Relaxed structures: Ti4ZnRh

A uniaxial stress strained Ti4ZnRh along [110]. Positive strain is tensile. The atoms and the rest of the lattice relaxed, so that the only stress is the imposed one.

Ti4ZnRh (P4/nmm), relaxed in r2SCAN (VASP):
{"group": "P4/nmm", "origin": 2, "cell": {"a": 3.048, "c": 20.254}, "sites": [["Rh", "2c", 0.25, 0.25, 0.6215], ["Ti", "2c", 0.25, 0.25, 0.3], ["Ti", "2c", 0.25, 0.25, 0.4571], ["Ti", "2c", 0.25, 0.25, 0.7876], ["Ti", "2c", 0.25, 0.25, 0.9556], ["Zn", "2c", 0.25, 0.25, 0.1288]]}

Ti4ZnRh (P4/nmm), relaxed in PBEsol (VASP):
{"group": "P4/nmm", "origin": 2, "cell": {"a": 3.022, "c": 20.055}, "sites": [["Rh", "2c", 0.25, 0.25, 0.6209], ["Ti", "2c", 0.25, 0.25, 0.3004], ["Ti", "2c", 0.25, 0.25, 0.4574], ["Ti", "2c", 0.25, 0.25, 0.7867], ["Ti", "2c", 0.25, 0.25, 0.9554], ["Zn", "2c", 0.25, 0.25, 0.1295]]}

Ti4ZnRh (P4/nmm), -1.5% uniaxial strain along [110], relaxed in r2SCAN (VASP):
{"group": "Cmme", "cell": {"a": 4.246, "b": 4.322, "c": 20.428}, "sites": [["Rh", "4g", 0, 0.25, 0.1213], ["Ti", "4g", 0, 0.25, 0.2872], ["Ti", "4g", 0, 0.25, 0.4555], ["Ti", "4g", 0, 0.25, 0.8004], ["Ti", "4g", 0, 0.25, 0.9572], ["Zn", "4g", 0, 0.25, 0.629]]}

Ti4ZnRh (P4/nmm), -1.5% uniaxial strain along [110], relaxed in PBEsol (VASP):
{"group": "Cmme", "cell": {"a": 4.209, "b": 4.282, "c": 20.241}, "sites": [["Rh", "4g", 0, 0.25, 0.1207], ["Ti", "4g", 0, 0.25, 0.2863], ["Ti", "4g", 0, 0.25, 0.4554], ["Ti", "4g", 0, 0.25, 0.8008], ["Ti", "4g", 0, 0.25, 0.9576], ["Zn", "4g", 0, 0.25, 0.6296]]}

Ti4ZnRh (P4/nmm), -0.75% uniaxial strain along [110], relaxed in r2SCAN (VASP):
{"group": "Cmme", "cell": {"a": 4.278, "b": 4.316, "c": 20.337}, "sites": [["Rh", "4g", 0, 0.25, 0.1214], ["Ti", "4g", 0, 0.25, 0.2874], ["Ti", "4g", 0, 0.25, 0.4556], ["Ti", "4g", 0, 0.25, 0.8002], ["Ti", "4g", 0, 0.25, 0.9572], ["Zn", "4g", 0, 0.25, 0.6289]]}

Ti4ZnRh (P4/nmm), -0.75% uniaxial strain along [110], relaxed in PBEsol (VASP):
{"group": "Cmme", "cell": {"a": 4.241, "b": 4.278, "c": 20.145}, "sites": [["Rh", "4g", 0, 0.25, 0.1208], ["Ti", "4g", 0, 0.25, 0.2865], ["Ti", "4g", 0, 0.25, 0.4554], ["Ti", "4g", 0, 0.25, 0.8006], ["Ti", "4g", 0, 0.25, 0.9575], ["Zn", "4g", 0, 0.25, 0.6296]]}

Ti4ZnRh (P4/nmm), +0.75% uniaxial strain along [110], relaxed in r2SCAN (VASP):
{"group": "Cmme", "cell": {"a": 4.304, "b": 4.343, "c": 20.179}, "sites": [["Rh", "4g", 0, 0.25, 0.3784], ["Ti", "4g", 0, 0.25, 0.0444], ["Ti", "4g", 0, 0.25, 0.2123], ["Ti", "4g", 0, 0.25, 0.5429], ["Ti", "4g", 0, 0.25, 0.7002], ["Zn", "4g", 0, 0.25, 0.8712]]}

Ti4ZnRh (P4/nmm), +0.75% uniaxial strain along [110], relaxed in PBEsol (VASP):
{"group": "Cmme", "cell": {"a": 4.269, "b": 4.305, "c": 19.971}, "sites": [["Rh", "4g", 0, 0.25, 0.379], ["Ti", "4g", 0, 0.25, 0.0445], ["Ti", "4g", 0, 0.25, 0.213], ["Ti", "4g", 0, 0.25, 0.5427], ["Ti", "4g", 0, 0.25, 0.6998], ["Zn", "4g", 0, 0.25, 0.8706]]}

Ti4ZnRh (P4/nmm), +1.5% uniaxial strain along [110], relaxed in r2SCAN (VASP):
{"group": "Cmme", "cell": {"a": 4.299, "b": 4.375, "c": 20.107}, "sites": [["Rh", "4g", 0, 0.25, 0.3784], ["Ti", "4g", 0, 0.25, 0.0444], ["Ti", "4g", 0, 0.25, 0.2122], ["Ti", "4g", 0, 0.25, 0.543], ["Ti", "4g", 0, 0.25, 0.7003], ["Zn", "4g", 0, 0.25, 0.8712]]}

Ti4ZnRh (P4/nmm), +1.5% uniaxial strain along [110], relaxed in PBEsol (VASP):
{"group": "Cmme", "cell": {"a": 4.264, "b": 4.337, "c": 19.891}, "sites": [["Rh", "4g", 0, 0.25, 0.3789], ["Ti", "4g", 0, 0.25, 0.0445], ["Ti", "4g", 0, 0.25, 0.2128], ["Ti", "4g", 0, 0.25, 0.5427], ["Ti", "4g", 0, 0.25, 0.7], ["Zn", "4g", 0, 0.25, 0.8706]]}

Ti4ZnRh (P4/nmm), +1.5% uniaxial strain along [110], other dimensions held, relaxed in r2SCAN (VASP):
{"group": "Cmme", "cell": {"a": 4.31, "b": 4.375, "c": 20.255}, "sites": [["Rh", "4g", 0, 0.25, 0.3786], ["Ti", "4g", 0, 0.25, 0.0444], ["Ti", "4g", 0, 0.25, 0.2126], ["Ti", "4g", 0, 0.25, 0.543], ["Ti", "4g", 0, 0.25, 0.6998], ["Zn", "4g", 0, 0.25, 0.871]]}

Ti4ZnRh (P4/nmm), +1.5% uniaxial strain along [110], other dimensions held, relaxed in PBEsol (VASP):
{"group": "Cmme", "cell": {"a": 4.273, "b": 4.337, "c": 20.055}, "sites": [["Rh", "4g", 0, 0.25, 0.3792], ["Ti", "4g", 0, 0.25, 0.0445], ["Ti", "4g", 0, 0.25, 0.2134], ["Ti", "4g", 0, 0.25, 0.5427], ["Ti", "4g", 0, 0.25, 0.6994], ["Zn", "4g", 0, 0.25, 0.8704]]}
